Tetragonal Ga2GeS from first principles

The starting structure is a calculated one from the Alexandria database (agm002883559).

Method
PBEsol: plane-wave DFT (GPAW), gave the structure
HSE06: hybrid DFT (VASP), relaxed for itself
SevenNet-0: machine-learned potential, relaxed for itself

Computing times, on virtual CPUs of a shared Intel Xeon server
Method | k-points | One run
PBEsol (GPAW) | 7×7×7 | 40 s on 2 CPUs
r2SCAN (GPAW) | 7×7×7 | 1.8 min on 2 CPUs
mBEEF (VASP) | 7×7×7 | not given
SOGGA11-X (VASP) | 3×3×3 | not given
HSE06 (VASP) | 3×3×3 | not given
SevenNet-0 | n/a | under 1 s on 1 CPU
One run is the wall time to compute the 8-atom cell from scratch, at fixed geometry with those k-points, plus any analysis of its bands, orbitals and charges, which differs between methods. Semilocal runs correct the energies, forces and stresses of SOGGA11-X (VASP) and HSE06 (VASP) for a coarse k-mesh, and a single run's time leaves them out.

The formation energy's elemental references include the S8 molecule. The HSE06 k-mesh is coarse, which can put its gap about 0.05 eV off.

Structure
The crystal is tetragonal (I-42d). Its primitive cell in POSCAR format:
Ga2GeS
1.0
-2.7988 2.7988 5.6753
2.7988 -2.7988 5.6753
2.7988 2.7988 -5.6753
S Ga Ge
2 4 2
Direct
0.25 0.75 0.5
0.5 0.5 0
0.6293 0.625 0.5043
0.375 0.8793 0.0043
0.1207 0.125 0.4957
0.875 0.3707 0.9957
0.75 0.25 0.5
0 0 0

Ga has 2 Ge at 2.42 and 2 S at 2.45 Å.

Stability
At 0 K, PBEsol finds no imaginary vibration at the zone centre.

Properties
Band gap (eV): PBEsol gives 0.65, HSE06 gives 1.49
Formation energy (eV/atom): PBEsol gives −0.308, HSE06 gives −0.352, SevenNet-0 gives −0.309
Volume per atom (Å³): PBEsol gives 22.23, HSE06 gives 22.30, SevenNet-0 gives 22.88
Bulk modulus (GPa): PBEsol gives 64, SevenNet-0 gives 42
Harmonic-mean electron mass (m_e): PBEsol gives 0.053, HSE06 gives 0.090

In PBEsol the gap is direct; the valence edge is mainly S p, Ge p and Ga p; the conduction edge is mainly Ga s and Ge s. SOGGA11-X typically makes a semiconductor's gap 1.6 eV too wide. The hybrid SOGGA11-X in the program VASP disagrees on the band gap, giving 2.92 eV. Local-orbital optB88-vdW in the program SIESTA disagrees on the band gap, giving 0.21 eV.